Relaxed structures: Ta6WMo5

Films of Ta6WMo5 with (001) faces were cut to different thicknesses. Each has the bulk's composition, and bare surfaces. Indices refer to the conventional cell of the ordered crystal (Immm). On the cubic axes of the simpler crystal in which Mo and W aren't told apart, (001) is of the type {110}. The in-plane lattice was held at the bulk's, and all atoms relaxed.

The (001) surface of Ta6WMo5 (Immm), 6.8 Å film, relaxed in r2SCAN:
12
Lattice="6.4393 0 0 0 4.5585 0 0 0 17.5268" pbc="T T F"
Ta 1.608 0 6.543
Ta 4.831 0 6.543
Mo 0 2.279 6.509
Mo 3.22 2.279 6.525
Mo 0 0 8.763
W 3.22 0 8.763
Ta 1.603 2.279 8.763
Ta 4.836 2.279 8.763
Ta 1.608 0 10.984
Ta 4.831 0 10.984
Mo 0 2.279 11.018
Mo 3.22 2.279 11.002

The (001) surface of Ta6WMo5 (Immm), 6.8 Å film, relaxed in PBEsol:
12
Lattice="6.3959 0 0 0 4.5271 0 0 0 17.5268" pbc="T T F"
Ta 1.596 0 6.549
Ta 4.8 0 6.549
Mo 0 2.264 6.536
Mo 3.198 2.264 6.55
Mo 0 0 8.763
W 3.198 0 8.763
Ta 1.592 2.264 8.763
Ta 4.804 2.264 8.763
Ta 1.596 0 10.978
Ta 4.8 0 10.978
Mo 0 2.264 10.991
Mo 3.198 2.264 10.977

The (001) surface of Ta6WMo5 (Immm), 13.5 Å film, relaxed in r2SCAN:
24
Lattice="6.4393 0 0 0 4.5585 0 0 0 24.3018" pbc="T T F"
Ta 1.607 0 6.547
Ta 4.832 0 6.547
Mo 0 2.279 6.488
Mo 3.22 2.279 6.504
Mo 0 0 8.727
W 3.22 0 8.731
Ta 1.603 2.279 8.734
Ta 4.836 2.279 8.734
Ta 1.607 0 11.028
Ta 4.832 0 11.028
Mo 0 2.279 11.017
Mo 3.22 2.279 11.007
Mo 0 0 13.295
Mo 3.22 0 13.284
Ta 1.612 2.279 13.274
Ta 4.827 2.279 13.274
Ta 1.616 0 15.568
Ta 4.823 0 15.568
W 0 2.279 15.571
Mo 3.22 2.279 15.575
Mo 0 0 17.798
Mo 3.22 0 17.814
Ta 1.612 2.279 17.754
Ta 4.827 2.279 17.754

The (001) surface of Ta6WMo5 (Immm), 13.5 Å film, relaxed in PBEsol:
24
Lattice="6.3959 0 0 0 4.5271 0 0 0 24.3018" pbc="T T F"
Mo 0 2.264 6.537
Ta 1.596 0 6.569
Ta 4.8 0 6.569
Mo 3.198 2.264 6.55
Mo 0 0 8.748
W 3.198 0 8.752
Ta 1.592 2.264 8.756
Ta 4.804 2.264 8.756
Ta 1.596 0 11.036
Ta 4.8 0 11.036
Mo 0 2.264 11.023
Mo 3.198 2.264 11.014
Mo 0 0 13.288
Mo 3.198 0 13.278
Ta 1.602 2.264 13.266
Ta 4.794 2.264 13.266
Ta 1.606 0 15.546
Ta 4.79 0 15.546
W 0 2.264 15.55
Mo 3.198 2.264 15.554
Ta 1.602 2.264 17.733
Ta 4.794 2.264 17.733
Mo 0 0 17.751
Mo 3.198 0 17.765

The (001) surface of Ta6WMo5 (Immm), 20.3 Å film, relaxed in r2SCAN:
36
Lattice="6.4393 0 0 0 4.5585 0 0 0 31.0767" pbc="T T F"
Ta 1.608 0 6.528
Ta 4.832 0 6.528
Mo 0 2.279 6.467
Mo 3.22 2.279 6.481
Mo 0 0 8.708
W 3.22 0 8.711
Ta 1.603 2.279 8.714
Ta 4.836 2.279 8.714
Ta 1.607 0 11.004
Ta 4.832 0 11.004
Mo 0 2.279 10.994
Mo 3.22 2.279 10.983
Mo 0 0 13.274
Mo 3.22 0 13.262
Ta 1.613 2.279 13.256
Ta 4.826 2.279 13.256
Ta 1.615 0 15.538
Ta 4.825 0 15.538
W 0 2.279 15.538
Mo 3.22 2.279 15.538
Mo 0 0 17.803
Mo 3.22 0 17.814
Ta 1.613 2.279 17.821
Ta 4.826 2.279 17.821
Ta 1.607 0 20.073
Ta 4.832 0 20.073
Mo 0 2.279 20.082
Mo 3.22 2.279 20.094
Mo 0 0 22.369
W 3.22 0 22.366
Ta 1.603 2.279 22.363
Ta 4.836 2.279 22.363
Ta 1.608 0 24.549
Ta 4.832 0 24.549
Mo 0 2.279 24.61
Mo 3.22 2.279 24.595

The (001) surface of Ta6WMo5 (Immm), 20.3 Å film, relaxed in PBEsol:
36
Lattice="6.3959 0 0 0 4.5271 0 0 0 31.0767" pbc="T T F"
Mo 0 2.264 6.534
Mo 3.198 2.264 6.546
Ta 1.596 0 6.571
Ta 4.8 0 6.571
Mo 0 0 8.747
W 3.198 0 8.751
Ta 1.592 2.264 8.754
Ta 4.804 2.264 8.754
Ta 1.596 0 11.03
Ta 4.8 0 11.03
Mo 0 2.264 11.019
Mo 3.198 2.264 11.009
Mo 0 0 13.284
Mo 3.198 0 13.275
Ta 1.602 2.264 13.269
Ta 4.794 2.264 13.269
Ta 1.604 0 15.538
Ta 4.792 0 15.538
W 0 2.264 15.538
Mo 3.198 2.264 15.538
Mo 0 0 17.793
Mo 3.198 0 17.802
Ta 1.602 2.264 17.808
Ta 4.794 2.264 17.808
Ta 1.596 0 20.047
Ta 4.8 0 20.047
Mo 0 2.264 20.058
Mo 3.198 2.264 20.067
Mo 0 0 22.33
W 3.198 0 22.326
Ta 1.592 2.264 22.322
Ta 4.804 2.264 22.322
Ta 1.596 0 24.506
Ta 4.8 0 24.506
Mo 0 2.264 24.543
Mo 3.198 2.264 24.531
